Relaxed structures: W2OF8

In W2OF8, a fraction x of the W atoms was replaced by Mo. Every composition used one cell of 11 atoms with 2 of these sites, and the atoms and the lattice relaxed.

W2OF8 (C2/m), relaxed in vdW-DF-C09 (SIESTA):
{"group": "C2/m", "cell": {"a": 5.839, "b": 8.654, "c": 6.5, "beta": 90.61}, "sites": [["F", "4i", 0.0749, 0.5, 0.6862], ["F", "4i", 0.191, 0, 0.9238], ["F", "8j", 0.0989, 0.2133, 0.2051], ["O", "2c", 0, 0, 0.5], ["W", "4i", 0.118, 0, 0.2368]]}

MoWOF8 (Cm), spin-polarized, relaxed in rVV10 (our DFT code) (doubtful: two programs disagree under rVV10):
{"group": "Cm", "cell": {"a": 5.861, "b": 8.798, "c": 6.592, "beta": 91.35}, "sites": [["F", "2a", 0.0306, 0.5, 0.5401], ["F", "2a", 0.1837, 0.5, 0.9148], ["F", "2a", 0.307, 0, 0.1718], ["F", "2a", 0.4212, 0.5, 0.319], ["F", "4b", 0.0386, 0.2107, 0.0232], ["F", "4b", 0.2167, 0.2124, 0.4446], ["Mo", "2a", 0.4867, 0.5, 0.9972], ["O", "2a", 0.1046, 0, 0.7213], ["W", "2a", 0.2237, 0, 0.4729]]}

MoWOF8 (Cm), spin-polarized, relaxed in vdW-DF-C09 (SIESTA):
{"group": "Cm", "cell": {"a": 5.815, "b": 8.638, "c": 6.478, "beta": 91.71}, "sites": [["F", "2a", 0.0785, 0, 0.6819], ["F", "2a", 0.1938, 0.5, 0.8328], ["F", "2a", 0.3175, 0, 0.0846], ["F", "2a", 0.4651, 0, 0.4598], ["F", "4b", 0.2821, 0.2849, 0.557], ["F", "4b", 0.4666, 0.2868, 0.9738], ["Mo", "2a", 0.0127, 0, 0.0031], ["O", "2a", 0.3934, 0.5, 0.2751], ["W", "2a", 0.2735, 0.5, 0.5282]]}

Mo2OF8 (C2/m), spin-polarized, relaxed in rVV10 (our DFT code) (doubtful: two programs disagree under rVV10):
{"group": "C2/m", "cell": {"a": 5.92, "b": 8.768, "c": 6.49, "beta": 91.34}, "sites": [["F", "4i", 0.0799, 0, 0.1897], ["F", "4i", 0.1905, 0.5, 0.4216], ["F", "8j", 0.0932, 0.2878, 0.7096], ["Mo", "4i", 0.1181, 0.5, 0.7383], ["O", "2b", 0, 0.5, 0]]}

Mo2OF8 (C2/m), spin-polarized, relaxed in vdW-DF-C09 (SIESTA):
{"group": "C2/m", "cell": {"a": 5.848, "b": 8.618, "c": 6.404, "beta": 91.6}, "sites": [["F", "4i", 0.0757, 0, 0.1897], ["F", "4i", 0.1907, 0.5, 0.421], ["F", "8j", 0.0957, 0.2856, 0.7073], ["Mo", "4i", 0.1195, 0.5, 0.7372], ["O", "2b", 0, 0.5, 0]]}
